Relaxed structures: HfZrTaO6

Shear strain was applied to HfZrTaO6 between [11-20] and [0001]. The strain is the decrease of the right angle between them, in hundredths of a radian. Only the atoms relaxed in the strained cells.

HfZrTaO6 (P3m1), unstable to distortion according to a learned potential, relaxed in PBE (VASP):
{"group": "P3m1", "cell": {"a": 3.575, "c": 8.821}, "sites": [["Hf", "1c", "2/3", "1/3", 0.3354], ["O", "1a", 0, 0, 0.4211], ["O", "1a", 0, 0, 0.91], ["O", "1b", "1/3", "2/3", 0.2533], ["O", "1b", "1/3", "2/3", 0.743], ["O", "1c", "2/3", "1/3", 0.0859], ["O", "1c", "2/3", "1/3", 0.5861], ["Ta", "1a", 0, 0, 0.6662], ["Zr", "1b", "1/3", "2/3", 0.9989]]}

HfZrTaO6 (P3m1), +1.12% shear strain between [11-20] and [0001], relaxed in PBE (VASP):
9
Lattice="1.7877 0.01 3.0963 1.7877 0.01 -3.0963 0.0494 8.8189 0" pbc="T T T"
O 1.795 0.768 -1.032
Hf 1.802 2.968 -1.032
O 1.814 5.179 -1.032
O 0.013 2.234 0
O 3.61 6.572 0
Zr 0.057 8.809 0
O 1.8 3.724 1.032
Ta 1.815 5.885 1.032
O 1.843 8.035 1.032

HfZrTaO6 (P3m1), +2.25% shear strain between [11-20] and [0001], relaxed in PBE (VASP):
9
Lattice="1.7877 0.0201 3.0963 1.7877 0.0201 -3.0963 0.0992 8.8189 0" pbc="T T T"
O 1.802 0.778 -1.032
Hf 1.816 2.978 -1.033
O 1.841 5.19 -1.032
O 0.027 2.235 0
O 3.645 6.591 -0.001
Zr 0.114 8.809 0.001
O 1.813 3.734 1.031
Ta 1.842 5.895 1.031
O 1.899 8.044 1.033

HfZrTaO6 (P3m1), +3.38% shear strain between [11-20] and [0001], relaxed in PBE (VASP):
9
Lattice="1.7877 0.0302 3.0963 1.7877 0.0302 -3.0963 0.149 8.8189 0" pbc="T T T"
O 1.808 0.789 -1.031
Hf 1.83 2.989 -1.033
O 1.868 5.202 -1.033
O 0.041 2.235 0
O 3.679 6.609 -0.002
Zr 0.17 8.809 0.003
O 1.826 3.745 1.031
Ta 1.869 5.905 1.031
O 1.954 8.053 1.035
